Crystal record: Y3HfO (Pm-3m)

Y3HfO was derived from Y3ZrO (Pm-3m) by replacing Zr by Hf.

Our DFT code relaxed the cell in r2SCAN, with our DFT code's soft PAW datasets, plane waves to 500 eV, Gaussian smearing of 0.1 eV. A copy was also relaxed with PBEsol (our DFT code).

Computing times, on virtual CPUs of a shared AMD EPYC server
Method | k-points | One run
r2SCAN (our DFT code) | 9×9×9 | 26 s on 1 CPU
PBEsol (our DFT code) | 9×9×9 | 23 s on 1 CPU
LAK (VASP) | 9×9×9 | not given
OFR2 (VASP) | 9×9×9 | not given
HSE06 (our DFT code) | 7×7×7 | 43 s on 4 CPUs
One run is the wall time to compute the 5-atom cell from scratch, at fixed geometry with those k-points, plus any analysis of its bands, orbitals and charges, which differs between methods.

The plasma energy is the unscreened one, from the bands' slopes on the Fermi surface, which was sampled on a fine grid of its own, and not on the k-mesh. It is not the plasmon's energy, which is shifted by transitions between bands. Among metals that have been measured, Drude fits to optical data mostly come within 10% of such values for simple and noble metals. They are up to about 40% lower for transition metals and their compounds, and lower still for strongly correlated ones. Spin-orbit coupling can matter with Hf: in tests on metals with 5d elements, it lowered the plasma energy by 5% typically and 17% at most. The resistivity is only the part that phonons cause in a perfect, ordered crystal, by the Boltzmann equation with harmonic phonons and no thermal expansion. ABINIT's is scaled to our DFT code's PBEsol plasma energy. In tests, half of 74 compounds measured 1.1 to 2 times r2SCAN's value, or 1.2 to 2.1 times PBEsol's, in part from their defects. A quarter measured more, carbides often several times as much, and a few about a third less than was computed. Oxides are less sure: in IrO₂, both functionals give only about a quarter of a clean crystal's value. Spin-orbit coupling is left out, and can matter with Hf: in tests with Ta, W, Re, Ir and Pt, leaving it out put the resistivity 4 to 36% low. With a mean free path under about 3 nm a real metal's resistivity begins to saturate. That is left out, and may be why PBEsol puts titanium's and vanadium's about 25% high. Vanadium's is 60% high in r2SCAN, which makes its coupling too strong.

The crystal is cubic (Pm-3m). Its primitive cell in fractional coordinates:
a, b, c = 4.826, 4.826, 4.826 Å; α, β, γ = 90°, 90°, 90°
O 0.5 0.5 0.5
Y 0 0.5 0.5
Y 0.5 0 0.5
Y 0.5 0.5 0
Hf 0 0 0

Method | Formation energy (eV/atom) | Volume per atom (Å³) | Resistivity from phonons at 300 K (mean over directions), in μΩ cm | Drude plasma energy (mean over directions), in eV
r2SCAN | −1.119 | 22.48 | 56.0 | 3.17
PBEsol | −1.101 | 21.57 | 50.7 | 3.42

It has no band gap in r2SCAN, and the states at the Fermi level are mainly Y d and Hf d. It has none in HSE06 either.

At 0 K, r2SCAN finds no imaginary vibration in a supercell of 135 atoms, though the machine-learned potential SevenNet-l3i5 finds it unstable, with imaginary vibration in a supercell of 40 atoms (down to 34i cm⁻¹).